Relaxed structures: ZrTa2C3

Films of ZrTa2C3 with (010) faces were cut to different thicknesses. Each has the bulk's composition, and bare surfaces. The in-plane lattice was held at the bulk's, and all atoms relaxed.

ZrTa2C3 (Pmmn), relaxed in PBE (Quantum ESPRESSO):
{"group": "Pmmn", "origin": 2, "cell": {"a": 3.21, "b": 4.554, "c": 9.642}, "sites": [["C", "2b", 0.25, 0.75, 0.2413], ["C", "2b", 0.25, 0.75, 0.5918], ["C", "2b", 0.25, 0.75, 0.9177], ["Ta", "2a", 0.25, 0.25, 0.2448], ["Ta", "2a", 0.25, 0.25, 0.9207], ["Zr", "2a", 0.25, 0.25, 0.5859]]}

The (010) surface of ZrTa2C3 (Pmmn), 4.6 Å film, relaxed in PBE (Quantum ESPRESSO):
12
Lattice="9.642 0 0 0 3.2102 0 0 0 15.2789" pbc="T T F"
C 2.325 0 6.475
C 5.719 0 6.501
C 8.831 0 6.494
Zr 4.04 1.605 6.494
Ta 0.748 1.605 6.62
Ta 7.267 1.605 6.678
Ta 2.375 0 8.601
Ta 8.894 0 8.659
Zr 5.602 0 8.785
C 0.811 1.605 8.785
C 3.923 1.605 8.778
C 7.317 1.605 8.804

The (010) surface of ZrTa2C3 (Pmmn), 6.8 Å film, relaxed in PBE (Quantum ESPRESSO):
18
Lattice="9.642 0 0 0 3.2102 0 0 0 17.5578" pbc="T T F"
C 5.726 0 6.422
C 2.317 0 6.477
C 8.843 0 6.482
Zr 4.011 1.605 6.516
Ta 0.773 1.605 6.697
Ta 7.27 1.605 6.679
Ta 2.401 0 8.779
Zr 5.586 0 8.779
Ta 8.873 0 8.779
C 0.798 1.605 8.779
C 3.946 1.605 8.779
C 7.289 1.605 8.779
Ta 0.773 1.605 10.861
Ta 7.27 1.605 10.879
Zr 4.011 1.605 11.042
C 2.317 0 11.081
C 5.726 0 11.136
C 8.843 0 11.075

The (010) surface of ZrTa2C3 (Pmmn), 9.1 Å film, relaxed in PBE (Quantum ESPRESSO):
24
Lattice="9.642 0 0 0 3.2102 0 0 0 19.8367" pbc="T T F"
C 5.738 0 6.429
C 2.311 0 6.491
C 8.85 0 6.523
Zr 4.013 1.605 6.493
Ta 0.768 1.605 6.704
Ta 7.279 1.605 6.688
C 3.946 1.605 8.706
Ta 2.408 0 8.821
Zr 5.601 0 8.803
C 0.799 1.605 8.757
C 7.293 1.605 8.767
Ta 8.866 0 8.875
Ta 0.776 1.605 10.961
Zr 4.041 1.605 11.034
Ta 7.234 1.605 11.015
C 2.349 0 11.07
C 5.696 0 11.131
C 8.843 0 11.079
Ta 2.363 0 13.149
Ta 8.874 0 13.132
Zr 5.629 0 13.344
C 0.792 1.605 13.313
C 7.331 1.605 13.345
C 3.904 1.605 13.408
